Relaxed structures: W3VS6Se2

Hydrostatic pressure was applied to W3VS6Se2. The atoms and the lattice relaxed at each pressure.

W3VS6Se2 (P3m1), spin-polarized, relaxed in r2SCAN+D3(BJ):
{"group": "P3m1", "cell": {"a": 3.2, "c": 24.971}, "sites": [["S", "1a", 0, 0, 0.0642], ["S", "1a", 0, 0, 0.1883], ["S", "1a", 0, 0, 0.5613], ["S", "1a", 0, 0, 0.6854], ["S", "1c", "2/3", "1/3", 0.4389], ["S", "1c", "2/3", "1/3", 0.8079], ["Se", "1c", "2/3", "1/3", 0.3156], ["Se", "1c", "2/3", "1/3", 0.9379], ["V", "1a", 0, 0, 0.3815], ["W", "1a", 0, 0, 0.8694], ["W", "1c", "2/3", "1/3", 0.1262], ["W", "1c", "2/3", "1/3", 0.6233]]}

W3VS6Se2 (P3m1), spin-polarized, relaxed in r2SCAN+D3(BJ)-ATM:
{"group": "P3m1", "cell": {"a": 3.204, "c": 25.233}, "sites": [["S", "1a", 0, 0, 0.0648], ["S", "1a", 0, 0, 0.1877], ["S", "1a", 0, 0, 0.562], ["S", "1a", 0, 0, 0.6847], ["S", "1c", "2/3", "1/3", 0.4383], ["S", "1c", "2/3", "1/3", 0.8085], ["Se", "1c", "2/3", "1/3", 0.3163], ["Se", "1c", "2/3", "1/3", 0.9371], ["V", "1a", 0, 0, 0.3816], ["W", "1a", 0, 0, 0.8694], ["W", "1c", "2/3", "1/3", 0.1262], ["W", "1c", "2/3", "1/3", 0.6233]]}

W3VS6Se2 (P3m1), at 1 GPa, spin-polarized, relaxed in r2SCAN+D3(BJ):
{"group": "P3m1", "cell": {"a": 3.191, "c": 24.599}, "sites": [["S", "1a", 0, 0, 0.0633], ["S", "1a", 0, 0, 0.1894], ["S", "1a", 0, 0, 0.5603], ["S", "1a", 0, 0, 0.6863], ["S", "1c", "2/3", "1/3", 0.4397], ["S", "1c", "2/3", "1/3", 0.8069], ["Se", "1c", "2/3", "1/3", 0.3147], ["Se", "1c", "2/3", "1/3", 0.939], ["V", "1a", 0, 0, 0.3816], ["W", "1a", 0, 0, 0.8694], ["W", "1c", "2/3", "1/3", 0.1263], ["W", "1c", "2/3", "1/3", 0.6233]]}

W3VS6Se2 (P3m1), at 1 GPa, spin-polarized, relaxed in rVV10:
{"group": "P3m1", "cell": {"a": 3.237, "c": 24.772}, "sites": [["S", "1a", 0, 0, 0.0628], ["S", "1a", 0, 0, 0.19], ["S", "1a", 0, 0, 0.5595], ["S", "1a", 0, 0, 0.6865], ["S", "1c", "2/3", "1/3", 0.4403], ["S", "1c", "2/3", "1/3", 0.806], ["Se", "1c", "2/3", "1/3", 0.3145], ["Se", "1c", "2/3", "1/3", 0.9395], ["V", "1a", 0, 0, 0.3824], ["W", "1a", 0, 0, 0.869], ["W", "1c", "2/3", "1/3", 0.1264], ["W", "1c", "2/3", "1/3", 0.623]]}

W3VS6Se2 (P3m1), at 1 GPa, spin-polarized, relaxed in r2SCAN+D3(BJ)-ATM:
{"group": "P3m1", "cell": {"a": 3.195, "c": 24.793}, "sites": [["S", "1a", 0, 0, 0.0638], ["S", "1a", 0, 0, 0.1889], ["S", "1a", 0, 0, 0.5608], ["S", "1a", 0, 0, 0.6857], ["S", "1c", "2/3", "1/3", 0.4392], ["S", "1c", "2/3", "1/3", 0.8074], ["Se", "1c", "2/3", "1/3", 0.3152], ["Se", "1c", "2/3", "1/3", 0.9384], ["V", "1a", 0, 0, 0.3815], ["W", "1a", 0, 0, 0.8694], ["W", "1c", "2/3", "1/3", 0.1263], ["W", "1c", "2/3", "1/3", 0.6233]]}

W3VS6Se2 (P3m1), at 2 GPa, spin-polarized, relaxed in r2SCAN+D3(BJ):
{"group": "P3m1", "cell": {"a": 3.182, "c": 24.319}, "sites": [["S", "1a", 0, 0, 0.0626], ["S", "1a", 0, 0, 0.1903], ["S", "1a", 0, 0, 0.5594], ["S", "1a", 0, 0, 0.6869], ["S", "1c", "2/3", "1/3", 0.4403], ["S", "1c", "2/3", "1/3", 0.8062], ["Se", "1c", "2/3", "1/3", 0.314], ["Se", "1c", "2/3", "1/3", 0.9398], ["V", "1a", 0, 0, 0.3816], ["W", "1a", 0, 0, 0.8695], ["W", "1c", "2/3", "1/3", 0.1264], ["W", "1c", "2/3", "1/3", 0.6231]]}

W3VS6Se2 (P3m1), at 2 GPa, spin-polarized, relaxed in rVV10:
{"group": "P3m1", "cell": {"a": 3.227, "c": 24.503}, "sites": [["S", "1a", 0, 0, 0.0622], ["S", "1a", 0, 0, 0.1908], ["S", "1a", 0, 0, 0.5587], ["S", "1a", 0, 0, 0.6872], ["S", "1c", "2/3", "1/3", 0.4408], ["S", "1c", "2/3", "1/3", 0.8053], ["Se", "1c", "2/3", "1/3", 0.3138], ["Se", "1c", "2/3", "1/3", 0.9404], ["V", "1a", 0, 0, 0.3823], ["W", "1a", 0, 0, 0.8691], ["W", "1c", "2/3", "1/3", 0.1265], ["W", "1c", "2/3", "1/3", 0.6229]]}

W3VS6Se2 (P3m1), at 2 GPa, spin-polarized, relaxed in r2SCAN+D3(BJ)-ATM:
{"group": "P3m1", "cell": {"a": 3.186, "c": 24.472}, "sites": [["S", "1a", 0, 0, 0.063], ["S", "1a", 0, 0, 0.1899], ["S", "1a", 0, 0, 0.5598], ["S", "1a", 0, 0, 0.6865], ["S", "1c", "2/3", "1/3", 0.44], ["S", "1c", "2/3", "1/3", 0.8066], ["Se", "1c", "2/3", "1/3", 0.3143], ["Se", "1c", "2/3", "1/3", 0.9394], ["V", "1a", 0, 0, 0.3816], ["W", "1a", 0, 0, 0.8694], ["W", "1c", "2/3", "1/3", 0.1264], ["W", "1c", "2/3", "1/3", 0.6231]]}

W3VS6Se2 (P3m1), at 4 GPa, spin-polarized, relaxed in r2SCAN+D3(BJ):
{"group": "P3m1", "cell": {"a": 3.165, "c": 23.888}, "sites": [["S", "1a", 0, 0, 0.0616], ["S", "1a", 0, 0, 0.1916], ["S", "1a", 0, 0, 0.558], ["S", "1a", 0, 0, 0.6879], ["S", "1c", "2/3", "1/3", 0.4413], ["S", "1c", "2/3", "1/3", 0.8049], ["Se", "1c", "2/3", "1/3", 0.3129], ["Se", "1c", "2/3", "1/3", 0.9411], ["V", "1a", 0, 0, 0.3816], ["W", "1a", 0, 0, 0.8694], ["W", "1c", "2/3", "1/3", 0.1266], ["W", "1c", "2/3", "1/3", 0.623]]}

W3VS6Se2 (P3m1), at 4 GPa, spin-polarized, relaxed in rVV10:
{"group": "P3m1", "cell": {"a": 3.209, "c": 24.094}, "sites": [["S", "1a", 0, 0, 0.0612], ["S", "1a", 0, 0, 0.1921], ["S", "1a", 0, 0, 0.5575], ["S", "1a", 0, 0, 0.6883], ["S", "1c", "2/3", "1/3", 0.4417], ["S", "1c", "2/3", "1/3", 0.8042], ["Se", "1c", "2/3", "1/3", 0.3126], ["Se", "1c", "2/3", "1/3", 0.9417], ["V", "1a", 0, 0, 0.3822], ["W", "1a", 0, 0, 0.8691], ["W", "1c", "2/3", "1/3", 0.1266], ["W", "1c", "2/3", "1/3", 0.6229]]}

W3VS6Se2 (P3m1), at 4 GPa, spin-polarized, relaxed in r2SCAN+D3(BJ)-ATM:
{"group": "P3m1", "cell": {"a": 3.17, "c": 24.003}, "sites": [["S", "1a", 0, 0, 0.0619], ["S", "1a", 0, 0, 0.1913], ["S", "1a", 0, 0, 0.5583], ["S", "1a", 0, 0, 0.6876], ["S", "1c", "2/3", "1/3", 0.441], ["S", "1c", "2/3", "1/3", 0.8053], ["Se", "1c", "2/3", "1/3", 0.3132], ["Se", "1c", "2/3", "1/3", 0.9408], ["V", "1a", 0, 0, 0.3816], ["W", "1a", 0, 0, 0.8694], ["W", "1c", "2/3", "1/3", 0.1266], ["W", "1c", "2/3", "1/3", 0.623]]}
